Relaxed structures: LaCuSi

In LaCuSi, every Cu atom was replaced by Li, Ge or Ru. Each began in the structure of LaCuSi, and the atoms and the lattice relaxed within its symmetry.

LaCuSi (P63/mmc), relaxed in LDA (VASP):
{"group": "P6_3/mmc", "cell": {"a": 4.15, "c": 8.151}, "sites": [["Cu", "2d", "1/3", "2/3", 0.75], ["La", "2a", 0, 0, 0], ["Si", "2c", "1/3", "2/3", 0.25]]}

LaCuSi (P63/mmc), relaxed in PBE (CP2K):
{"group": "P6_3/mmc", "cell": {"a": 4.256, "c": 8.343}, "sites": [["Cu", "2d", "1/3", "2/3", 0.75], ["La", "2a", 0, 0, 0], ["Si", "2c", "1/3", "2/3", 0.25]]}

LaGeSi (P63/mmc), relaxed in LDA (VASP):
{"group": "P6_3/mmc", "cell": {"a": 4.242, "c": 8.386}, "sites": [["Ge", "2d", "1/3", "2/3", 0.75], ["La", "2a", 0, 0, 0], ["Si", "2c", "1/3", "2/3", 0.25]]}

LaGeSi (P63/mmc), relaxed in PBE (CP2K):
{"group": "P6_3/mmc", "cell": {"a": 4.357, "c": 8.565}, "sites": [["Ge", "2d", "1/3", "2/3", 0.75], ["La", "2a", 0, 0, 0], ["Si", "2c", "1/3", "2/3", 0.25]]}

LaRuSi (P63/mmc), relaxed in PBEsol (our DFT code):
{"group": "P6_3/mmc", "cell": {"a": 4.099, "c": 8.628}, "sites": [["La", "2a", 0, 0, 0], ["Ru", "2d", "1/3", "2/3", 0.75], ["Si", "2c", "1/3", "2/3", 0.25]]}

LaGeSi (P63/mmc), held on the lattice of LaCuSi, relaxed in PBEsol (our DFT code):
{"group": "P6_3/mmc", "cell": {"a": 4.18, "c": 8.214}, "sites": [["Ge", "2d", "1/3", "2/3", 0.75], ["La", "2a", 0, 0, 0], ["Si", "2c", "1/3", "2/3", 0.25]]}
